Relaxed structures from a DFT study of InP (F-43m) with Be on 6.25% of the In sites (1.2×10²¹ cm⁻³); periodic array of neutral dopants, at the undoped r2SCAN+rVV10 lattice

They can include metastable forms, forms that only their symmetry keeps from distorting, and reference structures, such as a clean host or a free molecule. Many lattices were held, and may come from another functional.

A doped cell (BeIn15P16), relaxed in r2SCAN on the undoped crystal's lattice:
{"group": "I-43m", "cell": {"a": 11.771}, "sites": [["Be", "2a", 0, 0, 0], ["In", "6b", 0, 0, 0.5], ["In", "24g", 0.0019, 0.2447, 0.2447], ["P", "8c", 0.1112, 0.1112, 0.1112], ["P", "24g", 0.1247, 0.3731, 0.3731]]}
